Relaxed structures: Si2CGe

Biaxial strain was applied to Si2CGe in the (10-10) plane. Positive strain is tensile. Indices refer to the conventional cell of the ordered crystal (P3m1). The atoms and the rest of the lattice relaxed, so that the only stress is the imposed one.

Si2CGe (P3m1), -2% biaxial strain in the (10-10) plane, relaxed in PBE (GPAW):
{"group": "Cm", "cell": {"a": 6.114, "b": 3.397, "c": 5.86, "beta": 90.01}, "sites": [["C", "2a", 0.1658, 0.5, 0.3756], ["Ge", "2a", 0.3375, 0, 0.8637], ["Si", "2a", 0.1634, 0.5, 0.051], ["Si", "2a", 0.3333, 0, 0.4597]]}

Si2CGe (P3m1), -1% biaxial strain in the (10-10) plane, relaxed in PBE (GPAW):
{"group": "Cm", "cell": {"a": 6.065, "b": 3.431, "c": 5.92, "beta": 90.02}, "sites": [["C", "2a", 0.1661, 0.5, 0.3744], ["Ge", "2a", 0.3356, 0, 0.8638], ["Si", "2a", 0.1649, 0.5, 0.0512], ["Si", "2a", 0.3335, 0, 0.4606]]}

Si2CGe (P3m1), +1% biaxial strain in the (10-10) plane, relaxed in PBE (GPAW):
{"group": "Cm", "cell": {"a": 5.946, "b": 3.501, "c": 6.04, "beta": 90.04}, "sites": [["C", "2a", 0.3325, 0, 0.3726], ["Ge", "2a", 0.169, 0.5, 0.8636], ["Si", "2a", 0.1667, 0.5, 0.4613], ["Si", "2a", 0.3318, 0, 0.0526]]}

Si2CGe (P3m1), +2% biaxial strain in the (10-10) plane, relaxed in PBE (GPAW):
{"group": "Cm", "cell": {"a": 5.893, "b": 3.535, "c": 6.099, "beta": 90.08}, "sites": [["C", "2a", 0.3316, 0, 0.3718], ["Ge", "2a", 0.1714, 0.5, 0.8634], ["Si", "2a", 0.1667, 0.5, 0.4611], ["Si", "2a", 0.3302, 0, 0.0536]]}

Si2CGe (P3m1), +2% biaxial strain in the (10-10) plane, other dimensions held, relaxed in PBE (GPAW):
{"group": "Cm", "cell": {"a": 6.003, "b": 3.535, "c": 6.099, "beta": 90.0}, "sites": [["C", "2a", 0.1672, 0.5, 0.3711], ["Ge", "2a", 0.3311, 0, 0.8654], ["Si", "2a", 0.1684, 0.5, 0.0518], ["Si", "2a", 0.3332, 0, 0.4617]]}
